Relaxed structures: CePd2Ge2

The amount of In in CePd2Ge2 was varied, by putting it in place of one Ge atom in cells of 45, 25 and 10 atoms. In each cell the atoms and the lattice relaxed.

CePd2Ge2 (I4/mmm), spin-polarized, relaxed in PBEsol (VASP):
{"group": "I4/mmm", "cell": {"a": 4.239, "c": 10.146}, "sites": [["Ce", "2a", 0, 0, 0], ["Ge", "4e", 0, 0, 0.3802], ["Pd", "4d", 0, 0.5, 0.25]]}

CePd2Ge2 (I4/mmm), spin-polarized, relaxed in r2SCAN (our DFT code):
{"group": "I4/mmm", "cell": {"a": 4.323, "c": 10.107}, "sites": [["Ce", "2a", 0, 0, 0], ["Ge", "4e", 0, 0, 0.3782], ["Pd", "4d", 0, 0.5, 0.25]]}

In substituting for Ge in CePd2Ge2 (I4/mmm), 10% In, spin-polarized, relaxed in PBEsol (VASP):
{"group": "I4", "cell": {"a": 9.658, "c": 10.011}, "sites": [["Ce", "2a", 0, 0, 0.5951], ["Ce", "8c", 0.0982, 0.698, 0.1011], ["Ge", "2a", 0, 0, 0.9897], ["Ge", "8c", 0.0901, 0.7044, 0.7146], ["Ge", "8c", 0.1046, 0.699, 0.4707], ["In", "2a", 0, 0, 0.2503], ["Pd", "4b", 0, 0.5, 0.345], ["Pd", "8c", 0.1007, 0.1897, 0.8492], ["Pd", "8c", 0.1102, 0.2272, 0.3581]]}

In substituting for Ge in CePd2Ge2 (I4/mmm), 25% In, spin-polarized, relaxed in PBEsol (VASP):
10
Lattice="-2.1978 -2.1978 -4.9925 2.1978 2.1978 -4.9925 4.3877 -4.3877 0" pbc="T T T"
Ce 0 0 -9.898
Ge 2.194 -2.194 -8.653
In 0 0 -6.337
Ce 2.194 -2.194 -5.022
Ge 0 0 -3.725
Pd 2.206 -4.23 -2.548
Pd 0.158 -2.182 -2.548
Pd 4.23 -2.206 -2.548
Pd 2.182 -0.158 -2.548
Ge 2.194 -2.194 -1.104

In substituting for Ge in CePd2Ge2 (I4/mmm), 25% In, spin-polarized, relaxed in r2SCAN (GPAW):
10
Lattice="-2.2115 -2.2115 -5.0444 2.2115 2.2115 -5.0444 4.4372 -4.4372 0" pbc="T T T"
Ce 0 0 -9.998
Ge 2.219 -2.219 -8.754
In 0 0 -6.396
Ce 2.219 -2.219 -5.075
Ge 0 0 -3.751
Pd 2.23 -4.278 -2.574
Pd 0.159 -2.208 -2.574
Pd 4.278 -2.23 -2.574
Pd 2.208 -0.159 -2.574
Ge 2.219 -2.219 -1.129
